Relaxed structures: TiMoN

The amount of C in strained TiMoN was varied, by putting it in place of one N atom (next to 2 Mo and 4 Ti) in cells of 30 and 12 atoms. In each cell the atoms and the lattice normal to the strained plane relaxed.

TiMoN (I-4m2), under +0.8% of biaxial strain in the (001) plane, relaxed in PBE (Quantum ESPRESSO):
{"group": "I-4m2", "cell": {"a": 4.28, "c": 7.953}, "sites": [["Mo", "4e", 0, 0, 0.2601], ["N", "2a", 0, 0, 0], ["N", "2c", 0, 0.5, 0.25], ["Ti", "4f", 0, 0.5, 0.5108]]}

TiMoN (I-4m2), under +0.8% of biaxial strain in the (001) plane, relaxed in r2SCAN (VASP):
{"group": "I-4m2", "cell": {"a": 4.28, "c": 7.868}, "sites": [["Mo", "4e", 0, 0, 0.2645], ["N", "2a", 0, 0, 0], ["N", "2c", 0, 0.5, 0.25], ["Ti", "4f", 0, 0.5, 0.5147]]}

C substituting for N (next to 2 Mo and 4 Ti) in TiMoN (I-4m2), under +0.8% of biaxial strain in the (001) plane, 10% C, relaxed in PBE (Quantum ESPRESSO):
{"group": "I-4", "cell": {"a": 9.571, "c": 8.007}, "sites": [["C", "2a", 0, 0, 0], ["Mo", "4e", 0, 0, 0.2441], ["Mo", "8g", 0.0984, 0.2998, 0.2411], ["Mo", "8g", 0.1, 0.2992, 0.7608], ["N", "2c", 0, 0.5, 0.25], ["N", "8g", 0.0988, 0.298, 0.5007], ["N", "8g", 0.1003, 0.8003, 0.748], ["Ti", "4f", 0, 0.5, 0.5099], ["Ti", "8g", 0.101, 0.7975, 0.4909], ["Ti", "8g", 0.1022, 0.7952, 0.0055]]}

C substituting for N (next to 2 Mo and 4 Ti) in TiMoN (I-4m2), under +0.8% of biaxial strain in the (001) plane, 25% C, relaxed in PBE (Quantum ESPRESSO):
{"group": "C222", "cell": {"a": 6.053, "b": 8.135, "c": 6.053}, "sites": [["C", "2a", 0, 0, 0], ["Mo", "4g", 0, 0.2406, 0], ["Mo", "4h", 0, 0.241, 0.5], ["N", "2c", 0, 0.5, 0.5], ["N", "4k", 0.25, 0.25, 0.2496], ["Ti", "8l", 0.2469, 0.4985, 0.7429]]}

C substituting for N (next to 2 Mo and 4 Ti) in TiMoN (I-4m2), under +0.8% of biaxial strain in the (001) plane, 25% C, relaxed in r2SCAN (VASP):
{"group": "C222", "cell": {"a": 6.053, "b": 8.007, "c": 6.053}, "sites": [["C", "2a", 0, 0, 0], ["Mo", "4g", 0, 0.2423, 0], ["Mo", "4h", 0, 0.2313, 0.5], ["N", "2c", 0, 0.5, 0.5], ["N", "4k", 0.25, 0.25, 0.25], ["Ti", "8l", 0.2464, 0.4941, 0.7411]]}
